Ta3W2Ru5 (P4/mmm)

The starting structure is that of TaRu (P4/mmm), with 2/5 of the Ta replaced by W in one ordered arrangement.

The geometry is from PBEsol (GPAW, 550 eV cutoff) under symmetry constraints. Values from the machine-learned potential MACE-MPA-0 follow a separate relaxation.

Computing times, on virtual CPUs of a shared server
Method | k-points | One run
PBEsol (GPAW) | 11×11×2 | 82 s on 8 CPUs
revTPSS (VASP) | 11×11×2 | not given
MACE-MPA-0 | n/a | under 1 s on 1 CPU
One run is the wall time to compute the 10-atom cell from scratch, at fixed geometry with those k-points, plus any analysis of its bands, orbitals and charges, which differs between methods.

A machine-learned potential finds that this structure, once disturbed, distorts and gains at least 28 meV per atom. The density of states is a broadened average over interpolated bands, and can be 20% or more from the value at the Fermi level itself.

The crystal is tetragonal (P4/mmm). Its primitive cell in POSCAR format:
Ta3W2Ru5
1.0
2.9094 0 0
0 2.9094 0
0 0 17.883
Ru Ta W
5 3 2
Direct
0 0 0
0 0 0.2022
0 0 0.3959
0 0 0.6041
0 0 0.7978
0.5 0.5 0.0991
0.5 0.5 0.5
0.5 0.5 0.9009
0.5 0.5 0.2995
0.5 0.5 0.7005

Method | Formation energy (eV/atom) | Volume per atom (Å³) | Bulk modulus (GPa) | Density of states at E_F (states/eV per atom)
PBEsol | −0.084 | 15.14 | n/a | 1.01
MACE-MPA-0 | −0.127 | 15.60 | 238 | n/a

It has no band gap in PBEsol, and the states at the Fermi level are mainly Ru d and Ta d.

At 0 K, MACE-MPA-0 finds it unstable, with imaginary vibration in a supercell of 40 atoms (down to 55i cm⁻¹).